Computed properties of Pb3Sn2O7 (Cmcm)

Pb3Sn2O7 was built from Sr3Sn2O7 (Cmcm) by replacing Sr by Pb.

The geometry is from r2SCAN (VASP, 520 eV cutoff) under symmetry constraints. Single-point runs followed with the hybrid PBE0@PBE (GPAW). Values from PBEsol (VASP) follow a separate relaxation.

Computing times, on virtual CPUs of a shared Intel Xeon server
Method | k-points | One run
r2SCAN (VASP) | 4×4×4 | not given
r2SCAN (GPAW) | 4×4×4 | 35 min on 8 CPUs
PBEsol (VASP) | 4×4×4 | not given
mBJ (VASP) | 4×4×4 | not given
PBE0@PBE (GPAW) | 2×2×2 | 7.8 min on 8 CPUs
One run is the wall time to compute the 24-atom cell from scratch, at fixed geometry with those k-points, plus any analysis of its bands, orbitals and charges, which differs between methods.

A machine-learned potential finds that this structure, once disturbed, distorts and gains at least 21 meV per atom. Spin-orbit coupling is left out of the properties listed below, though the crystal holds Pb.

data_Pb3Sn2O7
_symmetry_space_group_name_H-M 'Cmcm'
_symmetry_Int_Tables_number 63
_cell_length_a 20.913
_cell_length_b 5.817
_cell_length_c 5.759
_cell_angle_alpha 90
_cell_angle_beta 90
_cell_angle_gamma 90
loop_
_atom_site_label
_atom_site_fract_x
_atom_site_fract_y
_atom_site_fract_z
O1 0.0824 0 0
O2 0.3887 0 0
O3 0.194 0.1818 0.25
O4 0 0.3155 0.25
Pb1 0 0.237 0.75
Pb2 0.3099 0.2657 0.25
Sn1 0.097 0.2538 0.25

Band gap (eV): r2SCAN gives 2.66, PBE0@PBE gives 3.95, PBEsol gives 2.03
Formation energy (eV/atom): r2SCAN gives −1.516, PBEsol gives −1.408
Volume per atom (Å³): r2SCAN gives 14.60, PBEsol gives 14.50
Harmonic-mean electron mass (m_e): r2SCAN gives 0.664, PBEsol gives 0.775

In r2SCAN the gap is indirect; the valence edge is mainly O p and Pb s. Local-orbital PBEsol in the program CP2K disagrees on the harmonic-mean electron mass, giving 1.416 m_e. mBJ in the program VASP disagrees on the harmonic-mean electron mass, giving 1.017 m_e.

At 0 K, the machine-learned potential MACE-MPA-0 finds it unstable, with imaginary vibration at the zone centre (down to 75i cm⁻¹).